Relaxed structures: AlBAs2

Hydrostatic pressure was applied to AlBAs2. The atoms and the lattice relaxed at each pressure.

AlBAs2 (P-4m2), relaxed in PBEsol (Quantum ESPRESSO):
{"group": "P-4m2", "cell": {"a": 3.648, "c": 5.42}, "sites": [["Al", "1c", 0.5, 0.5, 0.5], ["As", "2g", 0, 0.5, 0.2111], ["B", "1a", 0, 0, 0]]}

AlBAs2 (P-4m2), at 2 GPa, relaxed in PBEsol (Quantum ESPRESSO):
{"group": "P-4m2", "cell": {"a": 3.621, "c": 5.392}, "sites": [["Al", "1c", 0.5, 0.5, 0.5], ["As", "2g", 0, 0.5, 0.2108], ["B", "1a", 0, 0, 0]]}

AlBAs2 (P-4m2), at 2 GPa, relaxed in PBE (ABINIT):
{"group": "P-4m2", "cell": {"a": 3.653, "c": 5.426}, "sites": [["Al", "1c", 0.5, 0.5, 0.5], ["As", "2g", 0, 0.5, 0.2113], ["B", "1a", 0, 0, 0]]}

AlBAs2 (P-4m2), at 2 GPa, relaxed in r2SCAN (VASP):
{"group": "P-4m2", "cell": {"a": 3.634, "c": 5.388}, "sites": [["Al", "1c", 0.5, 0.5, 0.5], ["As", "2g", 0, 0.5, 0.2127], ["B", "1a", 0, 0, 0]]}

AlBAs2 (P-4m2), at 4 GPa, relaxed in PBEsol (Quantum ESPRESSO):
{"group": "P-4m2", "cell": {"a": 3.597, "c": 5.366}, "sites": [["Al", "1c", 0.5, 0.5, 0.5], ["As", "2g", 0, 0.5, 0.2105], ["B", "1a", 0, 0, 0]]}

AlBAs2 (P-4m2), at 4 GPa, relaxed in PBE (ABINIT):
{"group": "P-4m2", "cell": {"a": 3.626, "c": 5.399}, "sites": [["Al", "1c", 0.5, 0.5, 0.5], ["As", "2g", 0, 0.5, 0.211], ["B", "1a", 0, 0, 0]]}

AlBAs2 (P-4m2), at 4 GPa, relaxed in r2SCAN (VASP):
{"group": "P-4m2", "cell": {"a": 3.609, "c": 5.362}, "sites": [["Al", "1c", 0.5, 0.5, 0.5], ["As", "2g", 0, 0.5, 0.2124], ["B", "1a", 0, 0, 0]]}

AlBAs2 (P-4m2), at 6 GPa, relaxed in PBEsol (Quantum ESPRESSO):
{"group": "P-4m2", "cell": {"a": 3.574, "c": 5.343}, "sites": [["Al", "1c", 0.5, 0.5, 0.5], ["As", "2g", 0, 0.5, 0.2102], ["B", "1a", 0, 0, 0]]}

AlBAs2 (P-4m2), at 6 GPa, relaxed in PBE (ABINIT):
{"group": "P-4m2", "cell": {"a": 3.601, "c": 5.374}, "sites": [["Al", "1c", 0.5, 0.5, 0.5], ["As", "2g", 0, 0.5, 0.2107], ["B", "1a", 0, 0, 0]]}

AlBAs2 (P-4m2), at 6 GPa, relaxed in r2SCAN (VASP):
{"group": "P-4m2", "cell": {"a": 3.587, "c": 5.339}, "sites": [["Al", "1c", 0.5, 0.5, 0.5], ["As", "2g", 0, 0.5, 0.2121], ["B", "1a", 0, 0, 0]]}
